Relaxed structures: SrAu2Cu

Films of SrAu2Cu with (10-10) faces were cut to different thicknesses. Each has the bulk's composition, and bare surfaces. Indices refer to the conventional cell of the ordered crystal (R-3m). The in-plane lattice was held at the bulk's, and all atoms relaxed.

The (10-10) surface of SrAu2Cu (R-3m), 3.8 Å film, relaxed in r2SCAN:
12
Lattice="4.4563 0 0 0 15.8124 0 0 0 15.5556" pbc="T T F"
Cu 2.228 2.998 6.223
Au 2.228 13.107 6.331
Au 2.228 7.35 6.786
Au 0 2.24 7.131
Sr 2.228 0.075 7.653
Sr 0 5.271 7.778
Cu 0 13.177 7.778
Sr 2.228 10.467 7.902
Au 0 8.302 8.425
Au 2.228 3.192 8.769
Au 2.228 13.247 9.225
Cu 2.228 7.544 9.333

The (10-10) surface of SrAu2Cu (R-3m), 3.8 Å film, relaxed in PBEsol:
12
Lattice="4.4301 0 0 0 15.5802 0 0 0 15.5556" pbc="T T F"
Cu 2.215 2.96 6.231
Au 2.215 12.912 6.351
Au 2.215 7.267 6.785
Au 0 2.226 7.186
Sr 2.215 0.083 7.647
Sr 0 5.193 7.778
Cu 0 12.983 7.778
Sr 2.215 10.304 7.909
Au 0 8.161 8.369
Au 2.215 3.12 8.771
Au 2.215 13.055 9.205
Cu 2.215 7.427 9.325

The (10-10) surface of SrAu2Cu (R-3m), 5.1 Å film, relaxed in r2SCAN:
16
Lattice="4.4563 0 0 0 15.8124 0 0 0 16.8334" pbc="T T F"
Au 2.228 7.298 6.221
Sr 2.228 10.849 6.779
Sr 0 5.204 6.895
Cu 2.228 1.066 7.215
Au 2.228 14.321 7.312
Au 0 8.708 7.39
Au 0 1.912 8.086
Cu 0 13.165 8.085
Au 2.228 3.358 8.747
Cu 2.228 7.918 8.748
Au 2.228 12.375 9.443
Au 0 6.763 9.521
Cu 0 4.204 9.618
Sr 2.228 0.067 9.939
Sr 0 10.234 10.054
Au 0 13.785 10.612

The (10-10) surface of SrAu2Cu (R-3m), 5.1 Å film, relaxed in PBEsol:
16
Lattice="4.4301 0 0 0 15.5802 0 0 0 16.8334" pbc="T T F"
Au 2.215 7.277 6.244
Sr 2.215 10.671 6.787
Sr 0 5.153 6.917
Cu 2.215 1.061 7.228
Au 2.215 14.107 7.303
Au 0 8.556 7.413
Au 0 1.859 8.14
Cu 0 12.959 8.059
Au 2.215 3.334 8.694
Cu 2.215 7.815 8.774
Au 2.215 12.218 9.421
Au 0 6.666 9.531
Cu 0 4.132 9.605
Sr 2.215 0.04 9.916
Sr 0 10.103 10.047
Au 0 13.496 10.589

The (10-10) surface of SrAu2Cu (R-3m), 6.4 Å film, relaxed in r2SCAN:
20
Lattice="4.4563 0 0 0 15.8124 0 0 0 18.1112" pbc="T T F"
Cu 2.228 0.937 6.41
Au 2.228 7.415 6.559
Au 2.228 13.957 6.779
Sr 2.228 10.78 7.011
Au 0 1.781 7.388
Sr 0 5.288 7.553
Au 0 8.73 7.828
Cu 0 13.197 8.154
Au 2.228 3.162 8.563
Sr 2.228 0 9.056
Cu 2.228 7.906 9.056
Au 2.228 12.651 9.548
Cu 0 2.615 9.957
Au 0 7.083 10.283
Sr 0 10.525 10.558
Au 0 14.032 10.723
Sr 2.228 5.032 11.1
Au 2.228 1.856 11.333
Au 2.228 8.398 11.552
Cu 2.228 14.875 11.701

The (10-10) surface of SrAu2Cu (R-3m), 6.4 Å film, relaxed in PBEsol:
20
Lattice="4.4301 0 0 0 15.5802 0 0 0 18.1112" pbc="T T F"
Cu 2.215 0.901 6.442
Au 2.215 7.328 6.566
Au 2.215 13.759 6.809
Sr 2.215 10.608 7.024
Au 0 1.777 7.397
Sr 0 5.21 7.589
Au 0 8.552 7.814
Cu 0 12.97 8.141
Au 2.215 3.095 8.573
Sr 2.215 0 9.056
Cu 2.215 7.79 9.056
Au 2.215 12.485 9.539
Cu 0 2.61 9.97
Au 0 7.028 10.297
Sr 0 10.371 10.522
Au 0 13.803 10.715
Sr 2.215 4.973 11.087
Au 2.215 1.821 11.302
Au 2.215 8.252 11.545
Cu 2.215 14.679 11.669

The (10-10) surface of SrAu2Cu (R-3m), 7.7 Å film, relaxed in r2SCAN:
24
Lattice="4.4563 0 0 0 15.8124 0 0 0 19.3889" pbc="T T F"
Au 2.228 7.193 6.592
Sr 2.228 10.627 6.603
Au 2.228 14.368 6.715
Cu 2.228 1.155 6.781
Au 0 8.623 7.588
Cu 0 13.402 7.746
Au 0 1.898 7.763
Sr 0 5.237 7.86
Au 2.228 12.614 8.941
Au 2.228 3.157 8.978
Cu 2.228 7.828 9.076
Sr 2.228 15.776 9.409
Sr 0 10.578 9.98
Cu 0 2.713 10.313
Au 0 7.385 10.411
Au 0 13.74 10.448
Sr 2.228 5.305 11.529
Au 2.228 8.644 11.626
Cu 2.228 12.952 11.643
Au 2.228 1.918 11.801
Cu 0 9.387 12.608
Au 0 11.986 12.674
Au 0 3.349 12.797
Sr 0 15.727 12.786

The (10-10) surface of SrAu2Cu (R-3m), 7.7 Å film, relaxed in PBEsol:
24
Lattice="4.4301 0 0 0 15.5802 0 0 0 19.3889" pbc="T T F"
Au 2.215 7.115 6.599
Sr 2.215 10.448 6.647
Au 2.215 14.156 6.74
Cu 2.215 1.148 6.798
Au 0 8.445 7.638
Au 0 1.876 7.766
Cu 0 13.214 7.762
Sr 0 5.162 7.879
Au 2.215 3.087 8.967
Au 2.215 12.441 8.953
Cu 2.215 7.701 9.083
Sr 2.215 15.544 9.406
Sr 0 10.423 9.983
Cu 0 2.685 10.306
Au 0 7.3 10.422
Au 0 13.526 10.436
Sr 2.215 5.225 11.51
Au 2.215 8.511 11.623
Cu 2.215 12.753 11.627
Au 2.215 1.942 11.751
Cu 0 9.239 12.591
Au 0 11.811 12.648
Sr 0 15.519 12.742
Au 0 3.272 12.79
